Relaxed structures: YCrPt6

In YCrPt6, one Pt atom in 24 (next to 8 Pt and 4 Y) was replaced by Pd or Au. All runs used one cell of 32 atoms, in which the atoms and the lattice relaxed.

YCrPt6 (P4/mmm), spin-polarized, relaxed in HSE06 (doubtful: the run may have ended in a false, metastable or unconverged electronic or spin state):
{"group": "P4/mmm", "cell": {"a": 3.996, "c": 8.031}, "sites": [["Cr", "1b", 0, 0, 0.5], ["Pt", "1c", 0.5, 0.5, 0], ["Pt", "1d", 0.5, 0.5, 0.5], ["Pt", "4i", 0, 0.5, 0.2656], ["Y", "1a", 0, 0, 0]]}

Pd substituting for Pt (next to 8 Pt and 4 Y) in YCrPt6 (P4/mmm), 1 in 24, spin-polarized, relaxed in r2SCAN:
{"group": "I4/mmm", "cell": {"a": 7.985, "c": 16.109}, "sites": [["Cr", "8f", 0.25, 0.25, 0.25], ["Pd", "2a", 0, 0, 0], ["Pt", "2b", 0, 0, 0.5], ["Pt", "4c", 0, 0.5, 0], ["Pt", "4d", 0, 0.5, 0.25], ["Pt", "4e", 0, 0, 0.2505], ["Pt", "16n", 0, 0.2503, 0.1329], ["Pt", "16n", 0, 0.2511, 0.368], ["Y", "8h", 0.2491, 0.2491, 0]]}

Pd substituting for Pt (next to 8 Pt and 4 Y) in YCrPt6 (P4/mmm), 1 in 24, spin-polarized, relaxed in PBEsol:
{"group": "I4/mmm", "cell": {"a": 7.918, "c": 15.926}, "sites": [["Cr", "8f", 0.25, 0.25, 0.25], ["Pd", "2b", 0, 0, 0.5], ["Pt", "2a", 0, 0, 0], ["Pt", "4c", 0, 0.5, 0], ["Pt", "4d", 0, 0.5, 0.25], ["Pt", "4e", 0, 0, 0.2496], ["Pt", "16n", 0, 0.2498, 0.3662], ["Pt", "16n", 0, 0.2503, 0.1328], ["Y", "8h", 0.249, 0.249, 0.5]]}

Pd substituting for Pt (next to 8 Pt and 4 Y) in YCrPt6 (P4/mmm), 1 in 24, spin-polarized, relaxed in HSE06 (doubtful: the cells may be in different spin or electronic states, so their differences needn't come from the stated change):
{"group": "I4/mmm", "cell": {"a": 7.985, "c": 16.11}, "sites": [["Cr", "8f", 0.25, 0.25, 0.25], ["Pd", "2b", 0, 0, 0.5], ["Pt", "2a", 0, 0, 0], ["Pt", "4c", 0, 0.5, 0], ["Pt", "4d", 0, 0.5, 0.25], ["Pt", "4e", 0, 0, 0.2492], ["Pt", "16n", 0, 0.2505, 0.3677], ["Pt", "16n", 0, 0.2516, 0.1311], ["Y", "8h", 0.249, 0.249, 0.5]]}

Au substituting for Pt (next to 8 Pt and 4 Y) in YCrPt6 (P4/mmm), 1 in 24, spin-polarized, relaxed in r2SCAN:
{"group": "I4/mmm", "cell": {"a": 8.019, "c": 16.057}, "sites": [["Au", "2a", 0, 0, 0], ["Cr", "8f", 0.25, 0.25, 0.25], ["Pt", "2b", 0, 0, 0.5], ["Pt", "4c", 0, 0.5, 0], ["Pt", "4d", 0, 0.5, 0.25], ["Pt", "4e", 0, 0, 0.2499], ["Pt", "16n", 0, 0.2511, 0.3675], ["Pt", "16n", 0, 0.2514, 0.1326], ["Y", "8h", 0.2471, 0.2471, 0.5]]}

Au substituting for Pt (next to 8 Pt and 4 Y) in YCrPt6 (P4/mmm), 1 in 24, spin-polarized, relaxed in PBEsol:
{"group": "I4/mmm", "cell": {"a": 7.948, "c": 15.896}, "sites": [["Au", "2b", 0, 0, 0.5], ["Cr", "8f", 0.25, 0.25, 0.25], ["Pt", "2a", 0, 0, 0], ["Pt", "4c", 0, 0.5, 0], ["Pt", "4d", 0, 0.5, 0.25], ["Pt", "4e", 0, 0, 0.2502], ["Pt", "16n", 0, 0.2502, 0.1333], ["Pt", "16n", 0, 0.2509, 0.3666], ["Y", "8h", 0.2473, 0.2473, 0]]}

Au substituting for Pt (next to 8 Pt and 4 Y) in YCrPt6 (P4/mmm), 1 in 24, spin-polarized, relaxed in HSE06 (doubtful: the cells may be in different spin or electronic states, so their differences needn't come from the stated change):
{"group": "I4/mmm", "cell": {"a": 8.018, "c": 16.063}, "sites": [["Au", "2a", 0, 0, 0], ["Cr", "8f", 0.25, 0.25, 0.25], ["Pt", "2b", 0, 0, 0.5], ["Pt", "4c", 0, 0.5, 0], ["Pt", "4d", 0, 0.5, 0.25], ["Pt", "4e", 0, 0, 0.2495], ["Pt", "16n", 0, 0.2514, 0.3682], ["Pt", "16n", 0, 0.2516, 0.1317], ["Y", "8h", 0.2465, 0.2465, 0.5]]}
